Relaxed structures: BaPdSb2

In BaPdSb2, every Sb atom was replaced by P, Sn or Bi. Each began in the structure of BaPdSb2, and the atoms and the lattice relaxed within its symmetry.

BaPdSb2 (Cmcm), relaxed in r2SCAN:
{"group": "Cmcm", "cell": {"a": 4.946, "b": 18.644, "c": 4.941}, "sites": [["Ba", "4c", 0, 0.1069, 0.25], ["Pd", "4c", 0, 0.3129, 0.25], ["Sb", "4c", 0, 0.2506, 0.75], ["Sb", "4c", 0, 0.457, 0.25]]}

BaPdSb2 (Cmcm), relaxed in HISS:
{"group": "Cmcm", "cell": {"a": 4.873, "b": 18.648, "c": 4.914}, "sites": [["Ba", "4c", 0, 0.107, 0.75], ["Pd", "4c", 0, 0.3141, 0.75], ["Sb", "4c", 0, 0.2514, 0.25], ["Sb", "4c", 0, 0.4592, 0.75]]}

BaPdSb2 (Cmcm), relaxed in HSE06:
{"group": "Cmcm", "cell": {"a": 4.887, "b": 18.636, "c": 4.933}, "sites": [["Ba", "4c", 0, 0.1069, 0.75], ["Pd", "4c", 0, 0.314, 0.75], ["Sb", "4c", 0, 0.2514, 0.25], ["Sb", "4c", 0, 0.4586, 0.75]]}

BaPdP2 (Cmcm), unstable to distortion according to a learned potential, relaxed in HSE06:
{"group": "Cmcm", "cell": {"a": 4.594, "b": 16.849, "c": 4.325}, "sites": [["Ba", "4c", 0, 0.1043, 0.25], ["P", "4c", 0, 0.2483, 0.75], ["P", "4c", 0, 0.4667, 0.25], ["Pd", "4c", 0, 0.311, 0.25]]}

BaPdSn2 (Cmcm), relaxed in PBEsol:
{"group": "Cmcm", "cell": {"a": 4.788, "b": 19.343, "c": 4.689}, "sites": [["Ba", "4c", 0, 0.1099, 0.25], ["Pd", "4c", 0, 0.3196, 0.25], ["Sn", "4c", 0, 0.2499, 0.75], ["Sn", "4c", 0, 0.4567, 0.25]]}

BaPdSn2 (Cmcm), relaxed in HSE06:
{"group": "Cmcm", "cell": {"a": 4.834, "b": 19.68, "c": 4.69}, "sites": [["Ba", "4c", 0, 0.1093, 0.25], ["Pd", "4c", 0, 0.3196, 0.25], ["Sn", "4c", 0, 0.25, 0.75], ["Sn", "4c", 0, 0.4573, 0.25]]}

BaPdBi2 (Cmcm), relaxed in HISS:
{"group": "Cmcm", "cell": {"a": 5.012, "b": 19.231, "c": 5.082}, "sites": [["Ba", "4c", 0, 0.1077, 0.75], ["Bi", "4c", 0, 0.2515, 0.25], ["Bi", "4c", 0, 0.4563, 0.75], ["Pd", "4c", 0, 0.314, 0.75]]}

BaPdBi2 (Cmcm), relaxed in HSE06:
{"group": "Cmcm", "cell": {"a": 5.027, "b": 19.212, "c": 5.102}, "sites": [["Ba", "4c", 0, 0.1077, 0.75], ["Bi", "4c", 0, 0.2516, 0.25], ["Bi", "4c", 0, 0.4558, 0.75], ["Pd", "4c", 0, 0.3135, 0.75]]}

BaPdBi2 (Cmcm), held on the lattice of BaPdSb2, relaxed in r2SCAN:
{"group": "Cmcm", "cell": {"a": 4.947, "b": 18.643, "c": 4.94}, "sites": [["Ba", "4c", 0, 0.1065, 0.25], ["Bi", "4c", 0, 0.2504, 0.75], ["Bi", "4c", 0, 0.4554, 0.25], ["Pd", "4c", 0, 0.3136, 0.25]]}

BaPdBi2 (Cmcm), held on the lattice of BaPdSb2, relaxed in PBEsol:
{"group": "Cmcm", "cell": {"a": 4.861, "b": 18.449, "c": 4.889}, "sites": [["Ba", "4c", 0, 0.1069, 0.75], ["Bi", "4c", 0, 0.2506, 0.25], ["Bi", "4c", 0, 0.4559, 0.75], ["Pd", "4c", 0, 0.3146, 0.75]]}

BaPdBi2 (Cmcm), held on the lattice of BaPdSb2, relaxed in HSE06:
{"group": "Cmcm", "cell": {"a": 4.887, "b": 18.633, "c": 4.932}, "sites": [["Ba", "4c", 0, 0.1068, 0.75], ["Bi", "4c", 0, 0.2512, 0.25], ["Bi", "4c", 0, 0.4567, 0.75], ["Pd", "4c", 0, 0.3152, 0.75]]}
